Relaxed structures: K4CdAs2

In K4CdAs2, every K atom was replaced by Na, Rb or Cs. Each began in the structure of K4CdAs2, and the atoms and the lattice relaxed within its symmetry.

K4CdAs2 (R-3m), relaxed in HSE06 (our DFT code):
{"group": "R-3m", "cell": {"a": 5.821, "c": 27.951}, "sites": [["As", "6c", 0, 0, 0.0891], ["Cd", "3a", 0, 0, 0], ["K", "6c", 0, 0, 0.2079], ["K", "6c", 0, 0, 0.3938]]}

K4CdAs2 (R-3m), relaxed in vdW-DF3-opt2 (Quantum ESPRESSO):
{"group": "R-3m", "cell": {"a": 5.708, "c": 27.721}, "sites": [["As", "6c", 0, 0, 0.0903], ["Cd", "3a", 0, 0, 0], ["K", "6c", 0, 0, 0.2082], ["K", "6c", 0, 0, 0.3907]]}

K4CdAs2 (R-3m), relaxed in HISS (our DFT code):
{"group": "R-3m", "cell": {"a": 5.816, "c": 27.865}, "sites": [["As", "6c", 0, 0, 0.0888], ["Cd", "3a", 0, 0, 0], ["K", "6c", 0, 0, 0.2077], ["K", "6c", 0, 0, 0.3941]]}

K4CdAs2 (R-3m), relaxed in BLYP+D3(BJ) (SIESTA):
{"group": "R-3m", "cell": {"a": 5.64, "c": 27.449}, "sites": [["As", "6c", 0, 0, 0.0917], ["Cd", "3a", 0, 0, 0], ["K", "6c", 0, 0, 0.2088], ["K", "6c", 0, 0, 0.3915]]}

Na4CdAs2 (R-3m), relaxed in PBEsol (our DFT code):
{"group": "R-3m", "cell": {"a": 5.101, "c": 26.112}, "sites": [["As", "6c", 0, 0, 0.0947], ["Cd", "3a", 0, 0, 0], ["Na", "6c", 0, 0, 0.208], ["Na", "6c", 0, 0, 0.4044]]}

Rb4CdAs2 (R-3m), relaxed in PBEsol (our DFT code):
{"group": "R-3m", "cell": {"a": 5.983, "c": 28.227}, "sites": [["As", "6c", 0, 0, 0.0878], ["Cd", "3a", 0, 0, 0], ["Rb", "6c", 0, 0, 0.2083], ["Rb", "6c", 0, 0, 0.3879]]}

Rb4CdAs2 (R-3m), relaxed in r2SCAN (our DFT code):
{"group": "R-3m", "cell": {"a": 6.059, "c": 28.511}, "sites": [["As", "6c", 0, 0, 0.0872], ["Cd", "3a", 0, 0, 0], ["Rb", "6c", 0, 0, 0.2082], ["Rb", "6c", 0, 0, 0.3877]]}

Cs4CdAs2 (R-3m), relaxed in PBEsol (our DFT code):
{"group": "R-3m", "cell": {"a": 6.234, "c": 28.752}, "sites": [["As", "6c", 0, 0, 0.0862], ["Cd", "3a", 0, 0, 0], ["Cs", "6c", 0, 0, 0.2085], ["Cs", "6c", 0, 0, 0.3842]]}

Cs4CdAs2 (R-3m), relaxed in r2SCAN (our DFT code):
{"group": "R-3m", "cell": {"a": 6.35, "c": 29.175}, "sites": [["As", "6c", 0, 0, 0.0852], ["Cd", "3a", 0, 0, 0], ["Cs", "6c", 0, 0, 0.2083], ["Cs", "6c", 0, 0, 0.3833]]}

Cs4CdAs2 (R-3m), relaxed in vdW-DF3-opt2 (Quantum ESPRESSO):
{"group": "R-3m", "cell": {"a": 6.257, "c": 28.99}, "sites": [["As", "6c", 0, 0, 0.0865], ["Cd", "3a", 0, 0, 0], ["Cs", "6c", 0, 0, 0.2087], ["Cs", "6c", 0, 0, 0.3829]]}

Cs4CdAs2 (R-3m), relaxed in LDA (VASP):
{"group": "R-3m", "cell": {"a": 6.105, "c": 28.32}, "sites": [["As", "6c", 0, 0, 0.0868], ["Cd", "3a", 0, 0, 0], ["Cs", "6c", 0, 0, 0.2088], ["Cs", "6c", 0, 0, 0.3832]]}

Cs4CdAs2 (R-3m), relaxed in HISS (our DFT code):
{"group": "R-3m", "cell": {"a": 6.356, "c": 29.127}, "sites": [["As", "6c", 0, 0, 0.0851], ["Cd", "3a", 0, 0, 0], ["Cs", "6c", 0, 0, 0.208], ["Cs", "6c", 0, 0, 0.386]]}

Cs4CdAs2 (R-3m), relaxed in BLYP+D3(BJ) (SIESTA):
{"group": "R-3m", "cell": {"a": 6.249, "c": 29.064}, "sites": [["As", "6c", 0, 0, 0.0872], ["Cd", "3a", 0, 0, 0], ["Cs", "6c", 0, 0, 0.209], ["Cs", "6c", 0, 0, 0.3825]]}

Rb4CdAs2 (R-3m), held on the lattice of K4CdAs2, relaxed in HSE06 (our DFT code):
{"group": "R-3m", "cell": {"a": 5.821, "c": 27.951}, "sites": [["As", "6c", 0, 0, 0.0882], ["Cd", "3a", 0, 0, 0], ["Rb", "6c", 0, 0, 0.2079], ["Rb", "6c", 0, 0, 0.3879]]}

Rb4CdAs2 (R-3m), held on the lattice of K4CdAs2, relaxed in PBEsol (our DFT code):
{"group": "R-3m", "cell": {"a": 5.735, "c": 27.601}, "sites": [["As", "6c", 0, 0, 0.0888], ["Cd", "3a", 0, 0, 0], ["Rb", "6c", 0, 0, 0.2082], ["Rb", "6c", 0, 0, 0.3862]]}

Rb4CdAs2 (R-3m), held on the lattice of K4CdAs2, relaxed in r2SCAN (our DFT code):
{"group": "R-3m", "cell": {"a": 5.787, "c": 27.834}, "sites": [["As", "6c", 0, 0, 0.0883], ["Cd", "3a", 0, 0, 0], ["Rb", "6c", 0, 0, 0.208], ["Rb", "6c", 0, 0, 0.3858]]}
